Monoclinic Hf2STe3 from first principles

The starting structure is a calculated one from the Alexandria database (agm005691982).

We optimised the atoms and lattice with plane-wave r2SCAN+D3(BJ) in our DFT code, keeping the symmetry. We then ran rev-vdW-DF2 (VASP) on the result. For comparison we relaxed it with rVV10 (our DFT code).

Computing times, on virtual CPUs of a shared AMD EPYC server
Method | k-points | One run
r2SCAN+D3(BJ) (our DFT code) | 8×8×8 | 2.3 min on 4 CPUs
r2SCAN+D3(BJ) (VASP) | 8×8×8 | not given
rVV10 (our DFT code) | 8×8×8 | 1.7 min on 4 CPUs
rev-vdW-DF2 (VASP) | 8×8×8 | not given
r2SCAN+SOC (our DFT code) | 8×8×8 | 3.3 min on 16 CPUs
r2SCAN-L (VASP) | 8×8×8 | not given
HSE06+D3(BJ) (our DFT code) | 8×8×8 | 4.5 min on 16 CPUs
HSE12 (our DFT code) | 8×8×8 | 5.1 min on 16 CPUs
One run is the wall time to compute the 12-atom cell from scratch, at fixed geometry with those k-points, plus any analysis of its bands, orbitals and charges, which differs between methods.

The formation energy's elemental references include the S8 molecule. The density of states is a broadened average over interpolated bands, and can be 20% or more from the value at the Fermi level itself.

Property | Method and value
Formation energy (eV/atom) | r2SCAN+D3(BJ) gives −1.188, rVV10 gives −0.967
Volume per atom (Å³) | r2SCAN+D3(BJ) gives 30.31, rVV10 gives 30.62
Density of states within 0.4 eV of E_F (states/eV per atom) | r2SCAN+D3(BJ) gives 0.18, rVV10 gives 0.24, rev-vdW-DF2 gives 0.23

It has no band gap in r2SCAN+D3(BJ), and the states at the Fermi level are mainly Hf d and Te p.

The crystal is monoclinic (C2/m). Its primitive cell in extended XYZ format, in Å:
12
Lattice="0 -3.8887 0 -8.7791 1.9443 0.3596 -1.072 1.9443 -10.6097" pbc="T T T"
S -3.802 -1.944 -2.794
S -6.049 1.944 -7.456
Te -9.253 0 -8.289
Te -0.598 0 -1.961
Te -7.509 0 -4.45
Te -2.342 0 -5.8
Te -3.725 0 -9.776
Te -6.126 0 -0.474
Hf -6.473 0 -9.033
Hf -3.378 0 -1.217
Hf -1.509 -1.944 -3.864
Hf -8.342 1.944 -6.386